Relaxed structures: Ti6TaAlC4

In Ti6TaAlC4, every Ta atom was replaced by Nb or Mo. Each began in the structure of Ti6TaAlC4, and the atoms and the lattice relaxed within its symmetry.

Ti6TaAlC4 (P-6m2), relaxed in SOGGA (VASP):
{"group": "P-6m2", "cell": {"a": 3.018, "c": 18.953}, "sites": [["Al", "1a", 0, 0, 0], ["C", "2h", "1/3", "2/3", 0.1772], ["C", "2i", "2/3", "1/3", 0.3121], ["Ta", "1b", 0, 0, 0.5], ["Ti", "2g", 0, 0, 0.2452], ["Ti", "2h", "1/3", "2/3", 0.371], ["Ti", "2i", "2/3", "1/3", 0.1202]]}

Ti6TaAlC4 (P-6m2), relaxed in HSE06 (our DFT code):
{"group": "P-6m2", "cell": {"a": 3.033, "c": 19.068}, "sites": [["Al", "1a", 0, 0, 0], ["C", "2h", "1/3", "2/3", 0.176], ["C", "2i", "2/3", "1/3", 0.311], ["Ta", "1b", 0, 0, 0.5], ["Ti", "2g", 0, 0, 0.2444], ["Ti", "2h", "1/3", "2/3", 0.3696], ["Ti", "2i", "2/3", "1/3", 0.1197]]}

Ti6TaAlC4 (P-6m2), relaxed in HISS (our DFT code):
{"group": "P-6m2", "cell": {"a": 3.023, "c": 19.031}, "sites": [["Al", "1a", 0, 0, 0], ["C", "2h", "1/3", "2/3", 0.1758], ["C", "2i", "2/3", "1/3", 0.3106], ["Ta", "1b", 0, 0, 0.5], ["Ti", "2g", 0, 0, 0.2443], ["Ti", "2h", "1/3", "2/3", 0.3694], ["Ti", "2i", "2/3", "1/3", 0.1196]]}

Ti6NbAlC4 (P-6m2), relaxed in r2SCAN (our DFT code):
{"group": "P-6m2", "cell": {"a": 3.047, "c": 19.164}, "sites": [["Al", "1a", 0, 0, 0], ["C", "2h", "1/3", "2/3", 0.1762], ["C", "2i", "2/3", "1/3", 0.3113], ["Nb", "1b", 0, 0, 0.5], ["Ti", "2g", 0, 0, 0.2442], ["Ti", "2h", "1/3", "2/3", 0.3694], ["Ti", "2i", "2/3", "1/3", 0.1197]]}

Ti6NbAlC4 (P-6m2), relaxed in PBEsol (our DFT code):
{"group": "P-6m2", "cell": {"a": 3.026, "c": 18.986}, "sites": [["Al", "1a", 0, 0, 0], ["C", "2h", "1/3", "2/3", 0.177], ["C", "2i", "2/3", "1/3", 0.312], ["Nb", "1b", 0, 0, 0.5], ["Ti", "2g", 0, 0, 0.2448], ["Ti", "2h", "1/3", "2/3", 0.3704], ["Ti", "2i", "2/3", "1/3", 0.1202]]}

Ti6NbAlC4 (P-6m2), relaxed in SOGGA (VASP):
{"group": "P-6m2", "cell": {"a": 3.019, "c": 18.961}, "sites": [["Al", "1a", 0, 0, 0], ["C", "2h", "1/3", "2/3", 0.1772], ["C", "2i", "2/3", "1/3", 0.312], ["Nb", "1b", 0, 0, 0.5], ["Ti", "2g", 0, 0, 0.2449], ["Ti", "2h", "1/3", "2/3", 0.3706], ["Ti", "2i", "2/3", "1/3", 0.1202]]}

Ti6NbAlC4 (P-6m2), relaxed in HSE06 (our DFT code):
{"group": "P-6m2", "cell": {"a": 3.032, "c": 19.094}, "sites": [["Al", "1a", 0, 0, 0], ["C", "2h", "1/3", "2/3", 0.1759], ["C", "2i", "2/3", "1/3", 0.3108], ["Nb", "1b", 0, 0, 0.5], ["Ti", "2g", 0, 0, 0.2441], ["Ti", "2h", "1/3", "2/3", 0.3689], ["Ti", "2i", "2/3", "1/3", 0.1197]]}

Ti6NbAlC4 (P-6m2), relaxed in HISS (our DFT code):
{"group": "P-6m2", "cell": {"a": 3.022, "c": 19.068}, "sites": [["Al", "1a", 0, 0, 0], ["C", "2h", "1/3", "2/3", 0.1756], ["C", "2i", "2/3", "1/3", 0.3102], ["Nb", "1b", 0, 0, 0.5], ["Ti", "2g", 0, 0, 0.2438], ["Ti", "2h", "1/3", "2/3", 0.3684], ["Ti", "2i", "2/3", "1/3", 0.1194]]}

Ti6MoAlC4 (P-6m2), unstable to distortion according to a learned potential, relaxed in PBEsol (our DFT code):
{"group": "P-6m2", "cell": {"a": 3.012, "c": 18.731}, "sites": [["Al", "1a", 0, 0, 0], ["C", "2h", "1/3", "2/3", 0.1799], ["C", "2i", "2/3", "1/3", 0.317], ["Mo", "1b", 0, 0, 0.5], ["Ti", "2g", 0, 0, 0.2485], ["Ti", "2h", "1/3", "2/3", 0.3768], ["Ti", "2i", "2/3", "1/3", 0.1218]]}

Ti6MoAlC4 (P-6m2), unstable to distortion according to a learned potential, relaxed in SOGGA (VASP):
{"group": "P-6m2", "cell": {"a": 3.004, "c": 18.718}, "sites": [["Al", "1a", 0, 0, 0], ["C", "2h", "1/3", "2/3", 0.18], ["C", "2i", "2/3", "1/3", 0.3169], ["Mo", "1b", 0, 0, 0.5], ["Ti", "2g", 0, 0, 0.2485], ["Ti", "2h", "1/3", "2/3", 0.3768], ["Ti", "2i", "2/3", "1/3", 0.1218]]}

Ti6MoAlC4 (P-6m2), unstable to distortion according to a learned potential, relaxed in HSE06 (our DFT code):
{"group": "P-6m2", "cell": {"a": 3.016, "c": 18.852}, "sites": [["Al", "1a", 0, 0, 0], ["C", "2h", "1/3", "2/3", 0.1787], ["C", "2i", "2/3", "1/3", 0.3156], ["Mo", "1b", 0, 0, 0.5], ["Ti", "2g", 0, 0, 0.2475], ["Ti", "2h", "1/3", "2/3", 0.3748], ["Ti", "2i", "2/3", "1/3", 0.1212]]}

Ti6MoAlC4 (P-6m2), unstable to distortion according to a learned potential, relaxed in HISS (our DFT code):
{"group": "P-6m2", "cell": {"a": 3.004, "c": 18.833}, "sites": [["Al", "1a", 0, 0, 0], ["C", "2h", "1/3", "2/3", 0.1783], ["C", "2i", "2/3", "1/3", 0.315], ["Mo", "1b", 0, 0, 0.5], ["Ti", "2g", 0, 0, 0.2471], ["Ti", "2h", "1/3", "2/3", 0.3742], ["Ti", "2i", "2/3", "1/3", 0.121]]}
